Relaxed structures: SrAg2GaGe

In SrAg2GaGe, one Ag atom in 10 was replaced by Cu, Zn or Pb. All runs used one cell of 25 atoms, in which the atoms and the lattice relaxed.

Cu substituting for Ag in SrAg2GaGe (I4mm), 1 in 10, relaxed in r2SCAN:
25
Lattice="6.7614 -2.257 5.2312 6.7614 -2.257 -5.2312 2.2539 6.7715 5.2312" pbc="T T T"
Ag 8.972 -2.242 -2.631
Ag 6.738 0.025 -2.63
Sr 4.509 0.014 0.021
Sr 9.015 0 -0.004
Ge 11.247 -2.276 1.168
Ge 2.254 2.257 1.21
Ge 6.783 2.277 1.168
Ge 11.397 2.252 1.273
Ag 8.977 -2.274 2.577
Ag 6.778 0.038 2.577
Ag 11.253 -0.038 2.577
Ag 4.531 2.232 2.602
Ag 9.053 2.274 2.577
Ag 6.761 4.514 2.591
Ga 4.501 -0.131 3.9
Ga 13.53 0.132 3.9
Ga 9.015 0 3.97
Ga 4.532 4.507 4.01
Ga 8.99 4.521 4.01
Sr 6.762 -2.252 5.214
Sr 11.268 2.252 5.214
Sr 6.76 2.243 5.252
Ge 8.887 4.519 6.504
Ag 9.058 2.242 7.831
Cu 6.761 4.514 7.78

Cu substituting for Ag in SrAg2GaGe (I4mm), 1 in 10, relaxed in PBEsol:
25
Lattice="6.6954 -2.2345 5.183 6.6954 -2.2345 -5.183 2.232 6.7041 5.183" pbc="T T T"
Ag 8.885 -2.22 -2.611
Ag 6.674 0.022 -2.606
Sr 4.463 0.011 0.019
Sr 8.927 0 -0.007
Ge 11.14 -2.254 1.172
Ge 2.232 2.235 1.215
Ge 6.715 2.255 1.172
Ge 11.28 2.229 1.276
Ag 8.893 -2.25 2.548
Ag 8.962 2.25 2.548
Ag 6.711 0.039 2.552
Ag 11.144 -0.039 2.552
Ag 4.485 2.213 2.576
Ag 6.696 4.47 2.565
Ga 4.456 -0.121 3.857
Ga 8.927 0 3.924
Ga 13.398 0.121 3.857
Ga 4.487 4.464 3.964
Ga 8.904 4.475 3.964
Sr 6.694 -2.229 5.161
Sr 6.696 2.224 5.202
Sr 11.16 2.23 5.161
Ge 8.806 4.476 6.459
Cu 6.696 4.47 7.713
Ag 8.969 2.221 7.755

Zn substituting for Ag in SrAg2GaGe (I4mm), 1 in 10, relaxed in r2SCAN:
25
Lattice="6.7426 -2.2548 5.2873 6.7426 -2.2548 -5.2873 2.2483 6.7667 5.2873" pbc="T T T"
Ag 8.962 -2.241 -2.666
Ag 6.73 0.02 -2.668
Sr 13.48 -4.508 0.001
Sr 4.497 0.009 0.006
Sr 8.99 0.001 -0.005
Ge 11.217 -2.264 1.2
Ge 2.248 2.256 1.217
Ge 6.764 2.266 1.2
Ge 11.31 2.25 1.222
Ag 8.947 -2.252 2.613
Ag 6.76 0.028 2.614
Ag 11.221 -0.026 2.614
Ag 4.508 2.236 2.619
Ag 9.034 2.254 2.613
Ag 6.743 4.512 2.612
Ga 4.49 -0.046 4.001
Ga 8.99 0.001 4.028
Ga 13.491 0.048 4.001
Ga 4.512 4.513 4.022
Ga 8.975 4.511 4.022
Sr 6.741 2.247 5.293
Sr 11.244 2.255 5.288
Ge 8.919 4.518 6.509
Ag 9.019 2.243 7.909
Zn 6.743 4.512 7.89

Zn substituting for Ag in SrAg2GaGe (I4mm), 1 in 10, relaxed in PBEsol:
25
Lattice="6.6776 -2.232 5.2367 6.6776 -2.232 -5.2367 2.2264 6.6978 5.2367" pbc="T T T"
Ag 8.884 -2.223 -2.646
Ag 6.666 0.019 -2.647
Sr 4.453 0.005 0.002
Sr 8.904 0.001 -0.009
Ge 11.109 -2.239 1.209
Ge 2.226 2.233 1.222
Ge 6.699 2.241 1.209
Ge 11.193 2.228 1.221
Ag 8.863 -2.228 2.585
Ag 6.691 0.021 2.587
Ag 11.116 -0.02 2.587
Ag 4.464 2.215 2.59
Ag 8.945 2.23 2.585
Ag 6.678 4.466 2.586
Ga 4.449 -0.036 3.959
Ga 8.904 0.001 3.979
Ga 13.359 0.038 3.959
Ga 4.463 4.465 3.971
Ga 8.893 4.466 3.971
Sr 6.677 2.228 5.239
Sr 11.136 2.232 5.234
Sr 15.575 2.235 5.234
Ge 8.841 4.471 6.458
Ag 8.923 2.224 7.827
Zn 6.678 4.466 7.823

Pb substituting for Ag in SrAg2GaGe (I4mm), 1 in 10, relaxed in r2SCAN:
25
Lattice="6.7393 -2.2556 5.429 6.7393 -2.2556 -5.429 2.2512 6.7812 5.429" pbc="T T T"
Sr 6.749 -2.244 -5.387
Ag 6.741 -0.005 -2.781
Ag 8.936 -2.206 -2.732
Ga 6.736 2.097 -1.235
Sr 4.476 0.007 -0.017
Sr 8.988 0.006 -0.003
Ge 6.813 -2.244 1.149
Ge 11.162 2.256 1.149
Ge 11.209 -2.276 1.238
Ge 2.248 2.261 1.214
Ge 6.766 2.287 1.238
Ag 4.495 2.273 2.648
Ag 8.951 -2.226 2.714
Ag 11.183 -0.055 2.688
Ag 6.792 0.066 2.688
Ag 9.024 2.238 2.714
Ag 6.744 4.524 2.676
Ga 4.533 4.532 4.096
Ga 8.954 4.516 4.096
Ga 8.988 0.006 4.161
Ga 4.5 0.17 4.194
Sr 6.76 2.26 5.412
Sr 11.227 2.256 5.471
Ag 9.039 2.218 8.126
Pb 6.744 4.524 8.176

Pb substituting for Ag in SrAg2GaGe (I4mm), 1 in 10, relaxed in PBEsol:
25
Lattice="6.6788 -2.2346 5.3675 6.6788 -2.2346 -5.3675 2.2303 6.7161 5.3675" pbc="T T T"
Sr 6.688 -2.224 -5.328
Ag 6.682 -0.01 -2.757
Ag 8.877 -2.2 -2.709
Ga 6.671 2.061 -1.22
Sr 4.434 -0.001 -0.023
Sr 8.907 0.005 -0.008
Ge 6.767 -2.226 1.143
Ge 11.047 2.236 1.143
Ge 2.228 2.24 1.222
Ge 11.106 -2.247 1.253
Ge 6.707 2.257 1.253
Ag 4.453 2.254 2.61
Ag 6.682 4.48 2.641
Ag 8.875 -2.204 2.684
Ag 6.721 0.042 2.656
Ag 11.092 -0.033 2.656
Ag 8.938 2.213 2.684
Ga 4.481 4.486 4.03
Ga 8.884 4.475 4.03
Ga 8.907 0.005 4.104
Ga 4.464 0.183 4.148
Sr 6.701 2.245 5.345
Sr 11.125 2.234 5.407
Ag 8.936 2.21 8.026
Pb 6.682 4.48 8.094
